Relaxed structures: La2O3

In strained La2O3, one O atom in 18 (6-fold site) was replaced by N, F or P. All runs used one cell of 30 atoms, in which the atoms and the lattice normal to the strained plane relaxed.

N substituting for O (6-fold site) in La2O3 (P-3m1), under +1.5% of biaxial strain in the (0001) plane, 1 in 18, spin-polarized, relaxed in PBEsol (GPAW):
{"group": "P-31m", "cell": {"a": 6.864, "c": 11.94}, "sites": [["La", "6k", 0, 0.3328, 0.6217], ["La", "6k", 0, 0.3375, 0.1234], ["N", "1a", 0, 0, 0], ["O", "1b", 0, 0, 0.5], ["O", "2c", "1/3", "2/3", 0], ["O", "2d", "1/3", "2/3", 0.5], ["O", "6k", 0, 0.331, 0.823], ["O", "6k", 0, 0.3345, 0.3252]]}

F substituting for O (6-fold site) in La2O3 (P-3m1), under +1.5% of biaxial strain in the (0001) plane, 1 in 18, relaxed in PBEsol (GPAW):
{"group": "P-31m", "cell": {"a": 6.864, "c": 11.86}, "sites": [["F", "1a", 0, 0, 0], ["La", "6k", 0, 0.3329, 0.6222], ["La", "6k", 0, 0.3471, 0.1251], ["O", "1b", 0, 0, 0.5], ["O", "2c", "1/3", "2/3", 0], ["O", "2d", "1/3", "2/3", 0.5], ["O", "6k", 0, 0.3217, 0.8283], ["O", "6k", 0, 0.3339, 0.3245]]}

P substituting for O (6-fold site) in La2O3 (P-3m1), under +1.5% of biaxial strain in the (0001) plane, 1 in 18, spin-polarized, relaxed in PBEsol (GPAW):
{"group": "P-31m", "cell": {"a": 6.864, "c": 12.302}, "sites": [["La", "6k", 0, 0.3312, 0.6182], ["La", "6k", 0, 0.3502, 0.1334], ["O", "1b", 0, 0, 0.5], ["O", "2c", "1/3", "2/3", 0], ["O", "2d", "1/3", "2/3", 0.5], ["O", "6k", 0, 0.3249, 0.8137], ["O", "6k", 0, 0.3383, 0.33], ["P", "1a", 0, 0, 0]]}
